Relaxed structures: TaIr

One point defect at a time was put into TaIr: Ta vacancy; Ta-on-Ir antisite; H interstitial. The perfect cell has 32 atoms. Its lattice was held, and the atoms relaxed.

TaIr (P4/mmm), relaxed in r2SCAN+SOC:
{"group": "P4/mmm", "cell": {"a": 2.868, "c": 3.848}, "sites": [["Ir", "1d", 0.5, 0.5, 0.5], ["Ta", "1a", 0, 0, 0]]}

A neutral Ta vacancy in TaIr (P4/mmm), 32-atom cell, relaxed in r2SCAN:
{"group": "I4/mmm", "cell": {"a": 8.113, "c": 15.394}, "sites": [["Ir", "16n", 0, 0.2485, 0.3824], ["Ir", "16n", 0, 0.2491, 0.1277], ["Ta", "2b", 0, 0, 0.5], ["Ta", "4c", 0, 0.5, 0], ["Ta", "4d", 0, 0.5, 0.25], ["Ta", "4e", 0, 0, 0.2533], ["Ta", "8f", 0.25, 0.25, 0.25], ["Ta", "8h", 0.2254, 0.2254, 0]]}

A neutral Ta vacancy in TaIr (P4/mmm), 32-atom cell, relaxed in PBEsol:
{"group": "I4/mmm", "cell": {"a": 8.064, "c": 15.365}, "sites": [["Ir", "16n", 0, 0.2486, 0.3816], ["Ir", "16n", 0, 0.2488, 0.1276], ["Ta", "2b", 0, 0, 0.5], ["Ta", "4c", 0, 0.5, 0], ["Ta", "4d", 0, 0.5, 0.25], ["Ta", "4e", 0, 0, 0.2533], ["Ta", "8f", 0.25, 0.25, 0.25], ["Ta", "8h", 0.2264, 0.2264, 0]]}

A neutral Ta vacancy in TaIr (P4/mmm), 32-atom cell, relaxed in r2SCAN+SOC:
{"group": "I4/mmm", "cell": {"a": 8.112, "c": 15.39}, "sites": [["Ir", "16n", 0, 0.2487, 0.3825], ["Ir", "16n", 0, 0.2491, 0.1278], ["Ta", "2b", 0, 0, 0.5], ["Ta", "4c", 0, 0.5, 0], ["Ta", "4d", 0, 0.5, 0.25], ["Ta", "4e", 0, 0, 0.2533], ["Ta", "8f", 0.25, 0.25, 0.25], ["Ta", "8h", 0.2253, 0.2253, 0]]}

A neutral Ta-on-Ir antisite in TaIr (P4/mmm), 32-atom cell, relaxed in r2SCAN:
{"group": "I4/mmm", "cell": {"a": 8.113, "c": 15.394}, "sites": [["Ir", "2a", 0, 0, 0], ["Ir", "4c", 0, 0.5, 0], ["Ir", "4d", 0, 0.5, 0.25], ["Ir", "4e", 0, 0, 0.2659], ["Ir", "8f", 0.25, 0.25, 0.25], ["Ir", "8h", 0.2479, 0.2479, 0.5], ["Ta", "2b", 0, 0, 0.5], ["Ta", "16n", 0, 0.2392, 0.1252], ["Ta", "16n", 0, 0.2652, 0.3724]]}

A neutral Ta-on-Ir antisite in TaIr (P4/mmm), 32-atom cell, relaxed in PBEsol:
{"group": "I4/mmm", "cell": {"a": 8.064, "c": 15.365}, "sites": [["Ir", "2a", 0, 0, 0], ["Ir", "4c", 0, 0.5, 0], ["Ir", "4d", 0, 0.5, 0.25], ["Ir", "4e", 0, 0, 0.2629], ["Ir", "8f", 0.25, 0.25, 0.25], ["Ir", "8h", 0.2483, 0.2483, 0.5], ["Ta", "2b", 0, 0, 0.5], ["Ta", "16n", 0, 0.2405, 0.1251], ["Ta", "16n", 0, 0.2635, 0.3723]]}

A neutral Ta-on-Ir antisite in TaIr (P4/mmm), 32-atom cell, relaxed in r2SCAN+SOC:
{"group": "I4/mmm", "cell": {"a": 8.112, "c": 15.39}, "sites": [["Ir", "2a", 0, 0, 0], ["Ir", "4c", 0, 0.5, 0], ["Ir", "4d", 0, 0.5, 0.25], ["Ir", "4e", 0, 0, 0.2663], ["Ir", "8f", 0.25, 0.25, 0.25], ["Ir", "8h", 0.2478, 0.2478, 0.5], ["Ta", "2b", 0, 0, 0.5], ["Ta", "16n", 0, 0.2391, 0.1253], ["Ta", "16n", 0, 0.2653, 0.3725]]}

A neutral H interstitial in TaIr (P4/mmm), 32-atom cell, relaxed in r2SCAN:
{"group": "I4/mmm", "cell": {"a": 8.113, "c": 15.394}, "sites": [["H", "2a", 0, 0, 0], ["Ir", "4e", 0, 0, 0.1263], ["Ir", "4e", 0, 0, 0.3746], ["Ir", "8g", 0, 0.5, 0.1255], ["Ir", "16m", 0.2498, 0.2498, 0.1251], ["Ta", "8i", 0, 0.2558, 0], ["Ta", "8j", 0, 0.2482, 0.5], ["Ta", "16n", 0, 0.2498, 0.2504]]}

A neutral H interstitial in TaIr (P4/mmm), 32-atom cell, relaxed in PBEsol:
{"group": "I4/mmm", "cell": {"a": 8.064, "c": 15.365}, "sites": [["H", "2a", 0, 0, 0], ["Ir", "4e", 0, 0, 0.1263], ["Ir", "4e", 0, 0, 0.3747], ["Ir", "8g", 0, 0.5, 0.1254], ["Ir", "16m", 0.2497, 0.2497, 0.1251], ["Ta", "8i", 0, 0.2557, 0], ["Ta", "8j", 0, 0.2482, 0.5], ["Ta", "16n", 0, 0.2498, 0.2504]]}

A neutral H interstitial in TaIr (P4/mmm), 32-atom cell, relaxed in r2SCAN+SOC:
{"group": "I4/mmm", "cell": {"a": 8.112, "c": 15.39}, "sites": [["H", "2a", 0, 0, 0], ["Ir", "4e", 0, 0, 0.1263], ["Ir", "4e", 0, 0, 0.3745], ["Ir", "8g", 0, 0.5, 0.1255], ["Ir", "16m", 0.2497, 0.2497, 0.1252], ["Ta", "8i", 0, 0.2558, 0], ["Ta", "8j", 0, 0.2482, 0.5], ["Ta", "16n", 0, 0.2498, 0.2504]]}
